Relaxed structures: RhCu2Zn5

One point defect at a time was put into RhCu2Zn5: Zn vacancy (next to 4 Cu, 2 Rh and 6 Zn); Rh-on-Zn antisite (next to 4 Cu, 2 Rh and 6 Zn); Zn-on-Rh antisite. The perfect cell has 32 atoms. Its lattice was held, and the atoms relaxed.

RhCu2Zn5 (C2/m), relaxed in r2SCAN:
{"group": "C2/m", "cell": {"a": 5.395, "b": 5.395, "c": 7.612, "beta": 110.75}, "sites": [["Cu", "4i", 0.246, 0, 0.4926], ["Rh", "2a", 0, 0, 0], ["Zn", "2b", 0, 0.5, 0], ["Zn", "8j", 0.1198, 0.2501, 0.7396]]}

RhCu2Zn5 (C2/m), relaxed in PBEsol:
{"group": "C2/m", "cell": {"a": 5.342, "b": 5.342, "c": 7.648, "beta": 110.44}, "sites": [["Cu", "4i", 0.2464, 0, 0.4933], ["Rh", "2a", 0, 0, 0], ["Zn", "2b", 0, 0.5, 0], ["Zn", "8j", 0.12, 0.2501, 0.7401]]}

RhCu2Zn5 (C2/m), relaxed in r2SCAN+D3(BJ)-ATM:
{"group": "C2/m", "cell": {"a": 5.374, "b": 5.374, "c": 7.593, "beta": 110.72}, "sites": [["Cu", "4i", 0.2467, 0, 0.4927], ["Rh", "2a", 0, 0, 0], ["Zn", "2b", 0, 0.5, 0], ["Zn", "8j", 0.1198, 0.2499, 0.7397]]}

A neutral Zn vacancy (next to 4 Cu, 2 Rh and 6 Zn) in RhCu2Zn5 (C2/m), 32-atom cell, relaxed in r2SCAN:
31
Lattice="0 7.629 0 7.629 0 0 -1.9073 -1.9073 -7.1181" pbc="T T T"
Rh 1.911 -1.894 -7.093
Zn -0.13 -0.005 -7.02
Zn 3.94 -0.006 -7.027
Zn 1.905 0.005 -5.281
Zn -0.05 1.886 -5.281
Zn 3.864 1.885 -5.28
Zn 1.906 3.809 -5.266
Zn -0.046 5.743 -5.26
Zn 3.861 5.744 -5.268
Zn 5.723 3.812 -5.243
Cu 1.91 1.9 -3.628
Cu 5.72 1.862 -3.632
Cu 1.912 5.729 -3.636
Cu 5.718 5.775 -3.64
Cu -0.013 0.021 -3.526
Cu 3.827 0.013 -3.528
Cu 0.002 3.791 -3.493
Cu 3.812 3.799 -3.5
Zn 5.714 0.015 -1.862
Zn 5.713 3.8 -1.857
Zn 0 5.737 -1.894
Zn 3.815 5.735 -1.865
Zn 1.916 0.017 -1.843
Zn 0.001 1.893 -1.826
Zn 3.814 1.893 -1.813
Zn 1.917 3.798 -1.849
Rh -0.005 3.891 -0.055
Rh 3.819 3.801 -0.004
Zn 1.93 5.726 -0.004
Zn 5.699 5.728 -0.006
Rh -0.002 7.555 -0.023

A neutral Zn vacancy (next to 4 Cu, 2 Rh and 6 Zn) in RhCu2Zn5 (C2/m), 32-atom cell, relaxed in PBEsol:
31
Lattice="0 7.5553 0 7.5553 0 0 -1.8888 -1.8888 -7.1668" pbc="T T T"
Rh 1.891 1.865 -7.164
Zn 0.027 3.781 -7.166
Rh 1.891 -1.866 -7.143
Zn -0.124 -0.004 -7.076
Zn 3.899 -0.004 -7.083
Zn 1.887 0.005 -5.311
Zn -0.057 1.858 -5.316
Zn 3.835 1.856 -5.317
Zn 1.888 3.773 -5.308
Zn 5.667 3.775 -5.284
Zn -0.052 5.697 -5.299
Zn 3.831 5.698 -5.31
Cu 1.892 1.885 -3.651
Cu 1.894 5.67 -3.657
Cu 5.662 5.714 -3.654
Cu 3.792 0.009 -3.551
Cu 5.665 1.849 -3.646
Cu -0.016 0.018 -3.549
Cu 0 3.756 -3.527
Cu 3.776 3.766 -3.534
Zn 1.897 0.015 -1.856
Zn 5.658 0.013 -1.87
Zn 1.899 3.763 -1.862
Zn 5.656 3.765 -1.867
Zn 0.002 5.678 -1.904
Zn 3.777 5.676 -1.87
Zn 0.002 1.877 -1.839
Zn 3.777 1.878 -1.83
Rh -0.003 3.855 -0.056
Zn 5.639 5.671 -0.002
Rh -0.001 7.479 -0.028

A neutral Zn vacancy (next to 4 Cu, 2 Rh and 6 Zn) in RhCu2Zn5 (C2/m), 32-atom cell, relaxed in r2SCAN+D3(BJ)-ATM:
31
Lattice="0 7.5997 0 7.5997 0 0 -1.8999 -1.8999 -7.1017" pbc="T T T"
Rh 1.904 -1.887 -7.077
Zn -0.126 -0.005 -7.006
Zn 3.922 -0.005 -7.011
Zn 1.898 0.005 -5.267
Zn -0.049 1.877 -5.268
Zn 3.849 1.876 -5.267
Zn 1.899 3.795 -5.253
Zn 3.846 5.723 -5.254
Zn 5.701 3.797 -5.23
Zn -0.045 5.722 -5.248
Cu 1.902 1.894 -3.618
Cu 5.699 1.852 -3.625
Cu 1.904 5.706 -3.625
Cu 5.697 5.755 -3.632
Cu -0.015 0.02 -3.52
Cu 3.815 0.012 -3.522
Cu 0.002 3.778 -3.487
Cu 3.798 3.784 -3.493
Zn 5.693 0.015 -1.857
Zn 5.691 3.785 -1.855
Zn 0 5.714 -1.888
Zn 3.8 5.713 -1.862
Zn 1.908 0.016 -1.84
Zn 0.001 1.886 -1.824
Zn 3.8 1.887 -1.811
Zn 1.909 3.784 -1.845
Rh -0.004 3.871 -0.052
Rh 3.804 3.787 -0.004
Zn 1.922 5.704 -0.004
Zn 5.678 5.705 -0.005
Rh -0.003 7.531 -0.02

A neutral Rh-on-Zn antisite (next to 4 Cu, 2 Rh and 6 Zn) in RhCu2Zn5 (C2/m), 32-atom cell, relaxed in r2SCAN:
32
Lattice="0 7.629 0 7.629 0 0 -1.9073 -1.9073 -7.1181" pbc="T T T"
Rh 1.919 -1.885 -7.101
Zn -0.107 -0.012 -7.055
Zn 3.921 0.006 -7.086
Rh 1.864 1.884 -7.081
Zn 0.031 3.832 -7.105
Zn 1.908 0 -5.283
Zn 3.88 1.88 -5.296
Zn 1.911 3.813 -5.272
Zn 5.721 3.814 -5.271
Zn -0.066 5.749 -5.252
Zn 3.88 5.747 -5.296
Rh 5.719 -0.004 -5.196
Zn -0.069 1.881 -5.245
Cu 1.933 5.714 -3.66
Cu 1.933 1.915 -3.65
Cu 5.69 5.669 -3.559
Cu 0.047 0.023 -3.469
Cu 3.773 0.006 -3.481
Cu 5.695 1.953 -3.549
Cu 0 3.797 -3.503
Cu 3.813 3.807 -3.519
Zn 5.707 0.009 -1.899
Zn 1.926 3.804 -1.881
Zn 0.019 5.716 -1.927
Zn 1.926 0.015 -1.849
Zn 0.013 1.918 -1.833
Zn 3.803 1.916 -1.789
Zn 5.702 3.803 -1.833
Zn 3.8 5.712 -1.834
Rh 0.041 3.933 -0.097
Rh -0.013 7.515 -0.113
Zn 5.693 5.711 -0.023

A neutral Rh-on-Zn antisite (next to 4 Cu, 2 Rh and 6 Zn) in RhCu2Zn5 (C2/m), 32-atom cell, relaxed in PBEsol:
32
Lattice="0 7.5553 0 7.5553 0 0 -1.8888 -1.8888 -7.1668" pbc="T T T"
Rh 1.897 -1.859 -7.152
Zn 0.036 3.795 -7.156
Zn -0.1 -0.013 -7.111
Zn 3.876 0.01 -7.135
Rh 1.852 1.858 -7.128
Zn 1.889 -0.001 -5.311
Rh 5.665 -0.005 -5.251
Zn -0.064 1.863 -5.286
Zn 3.84 1.863 -5.329
Zn 1.892 3.778 -5.311
Zn 5.666 3.778 -5.308
Zn -0.062 5.692 -5.292
Zn 3.838 5.69 -5.334
Cu 1.912 1.898 -3.667
Cu 1.913 5.658 -3.673
Cu 5.644 1.927 -3.576
Cu 5.637 5.623 -3.584
Cu 0.035 0.02 -3.497
Cu 3.745 0.004 -3.511
Cu 0.002 3.761 -3.533
Cu 3.774 3.772 -3.548
Zn 1.906 0.013 -1.865
Zn 5.651 0.008 -1.899
Zn 1.907 3.768 -1.885
Zn 5.648 3.768 -1.85
Zn 0.016 5.659 -1.932
Zn 0.01 1.9 -1.843
Zn 3.769 1.899 -1.809
Zn 3.766 5.655 -1.843
Rh 0.036 3.894 -0.089
Rh -0.011 7.444 -0.108
Zn 5.632 5.654 -0.018

A neutral Rh-on-Zn antisite (next to 4 Cu, 2 Rh and 6 Zn) in RhCu2Zn5 (C2/m), 32-atom cell, relaxed in r2SCAN+D3(BJ)-ATM:
32
Lattice="0 7.5997 0 7.5997 0 0 -1.8999 -1.8999 -7.1017" pbc="T T T"
Rh 1.912 -1.876 -7.084
Zn 3.904 0.007 -7.071
Rh 1.857 1.874 -7.065
Zn 0.032 3.818 -7.09
Zn -0.105 -0.012 -7.041
Zn 1.9 0 -5.268
Zn 3.863 1.875 -5.283
Zn 1.904 3.799 -5.26
Zn 5.699 3.799 -5.259
Zn 3.863 5.723 -5.283
Rh 5.697 -0.003 -5.184
Zn -0.067 1.875 -5.232
Zn -0.064 5.725 -5.239
Cu 1.925 1.908 -3.639
Cu 1.925 5.692 -3.649
Cu 0.047 0.022 -3.462
Cu 3.758 0.006 -3.475
Cu 5.674 1.947 -3.54
Cu 0 3.783 -3.496
Cu 3.798 3.793 -3.512
Cu 5.669 5.647 -3.55
Zn 5.685 0.008 -1.896
Zn 1.918 3.79 -1.876
Zn 0.019 5.694 -1.921
Zn 1.919 0.015 -1.845
Zn 0.013 1.91 -1.83
Zn 3.788 1.908 -1.789
Zn 5.681 3.789 -1.829
Zn 3.785 5.69 -1.83
Rh 0.041 3.916 -0.095
Rh -0.013 7.488 -0.111
Zn 5.67 5.688 -0.023

A neutral Zn-on-Rh antisite in RhCu2Zn5 (C2/m), 32-atom cell, relaxed in r2SCAN:
{"group": "C2/m", "cell": {"a": 10.789, "b": 10.789, "c": 7.612, "beta": 110.75}, "sites": [["Cu", "4i", 0.1227, 0, 0.4935], ["Cu", "4i", 0.124, 0.5, 0.4927], ["Cu", "8j", 0.1251, 0.249, 0.5019], ["Rh", "2b", 0, 0.5, 0], ["Rh", "4e", 0.25, 0.25, 0], ["Zn", "2a", 0, 0, 0], ["Zn", "4g", 0, 0.2537, 0], ["Zn", "4i", 0.2461, 0.5, 0.9984], ["Zn", "8j", 0.0602, 0.3749, 0.7385], ["Zn", "8j", 0.0613, 0.1253, 0.7394], ["Zn", "8j", 0.1908, 0.3752, 0.2596], ["Zn", "8j", 0.1924, 0.1261, 0.2637]]}

A neutral Zn-on-Rh antisite in RhCu2Zn5 (C2/m), 32-atom cell, relaxed in PBEsol:
{"group": "C2/m", "cell": {"a": 10.685, "b": 10.685, "c": 7.648, "beta": 110.44}, "sites": [["Cu", "4i", 0.1228, 0, 0.494], ["Cu", "4i", 0.1241, 0.5, 0.4934], ["Cu", "8j", 0.125, 0.2492, 0.5014], ["Rh", "2b", 0, 0.5, 0], ["Rh", "4e", 0.25, 0.25, 0], ["Zn", "2a", 0, 0, 0], ["Zn", "4g", 0, 0.2532, 0], ["Zn", "4i", 0.2465, 0.5, 0.9987], ["Zn", "8j", 0.0603, 0.375, 0.7392], ["Zn", "8j", 0.0612, 0.1253, 0.7393], ["Zn", "8j", 0.1907, 0.3752, 0.2594], ["Zn", "8j", 0.1922, 0.1261, 0.2633]]}

A neutral Zn-on-Rh antisite in RhCu2Zn5 (C2/m), 32-atom cell, relaxed in r2SCAN+D3(BJ)-ATM:
{"group": "C2/m", "cell": {"a": 10.748, "b": 10.748, "c": 7.593, "beta": 110.72}, "sites": [["Cu", "4i", 0.1228, 0, 0.494], ["Cu", "4i", 0.1241, 0.5, 0.4928], ["Cu", "8j", 0.1251, 0.2491, 0.502], ["Rh", "2b", 0, 0.5, 0], ["Rh", "4e", 0.25, 0.25, 0], ["Zn", "2a", 0, 0, 0], ["Zn", "4g", 0, 0.2534, 0], ["Zn", "4i", 0.2463, 0.5, 0.9985], ["Zn", "8j", 0.0602, 0.3749, 0.7385], ["Zn", "8j", 0.0611, 0.1252, 0.7395], ["Zn", "8j", 0.1907, 0.3751, 0.2596], ["Zn", "8j", 0.1922, 0.126, 0.2636]]}
